Ir4Ni3PdGe3Si5 (Pm)

Ir4Ni3PdGe3Si5 was built from Co4Ni4Ge3Si5 (Pm; itself made from NiSi by substitution) by replacing Co by Ir, then replacing 25% of the Ni by Pd in an ordered pattern.

PBEsol: plane-wave DFT, gave the structure
PET-OMat-S: machine-learned potential, relaxed for itself
r2SCAN: meta-GGA DFT, relaxed for itself

Computing times, on virtual CPUs of a shared Intel Xeon (Granite Rapids) server
Method | k-points | One run
PBEsol | 6×10×3 | 4.6 min on 2 CPUs
r2SCAN | 6×10×3 | 2.6 min on 4 CPUs
PET-OMat-S | n/a | under 1 s on 1 CPU
One run is the wall time to compute the 16-atom cell from scratch, at fixed geometry with those k-points, plus any analysis of its bands, orbitals and charges, which differs between methods.

The density of states is a broadened average over interpolated bands, and can be 20% or more from the value at the Fermi level itself. The properties listed below are for a state with no moment on Ni.

The crystal is monoclinic (Pm). Its primitive cell in extended XYZ format, in Å:
16
Lattice="5.9853 0.0109 0 0 0 3.4846 -0.0048 -10.6693 0" pbc="T T T"
Si 2.518 -0.922 1.742
Si 5.517 -1.621 0
Si 0.482 -3.707 1.742
Si 3.517 -9.71 0
Si 0.443 -8.966 1.742
Ir 1.742 -2.693 0
Ir 4.17 -8.085 1.742
Ir 1.806 -7.977 0
Ir 1.191 -10.645 0
Pd 4.172 -2.634 1.742
Ni 4.811 -0.034 1.742
Ni 1.14 -5.267 0
Ni 4.856 -5.335 1.742
Ge 3.499 -4.403 0
Ge 2.471 -6.298 1.742
Ge 5.508 -6.971 0

Method | Formation energy (eV/atom) | Volume per atom (Å³) | Bulk modulus (GPa) | Density of states within 0.4 eV of E_F (states/eV per atom)
PBEsol | −0.559 | 13.91 | n/a | 0.31
PET-OMat-S | −0.490 | 14.38 | 168 | n/a
r2SCAN | −0.509 | 14.08 | n/a | 0.28

It has no band gap in PBEsol.

At 0 K, PET-OMat-S finds it unstable, with imaginary vibration in a supercell of 64 atoms (down to 44i cm⁻¹). Its PBEsol energy of mixing from Ir4Ni4Ge3Si5 and Ir4Pd4Ge3Si5 in the Pm structure is +5 meV/atom.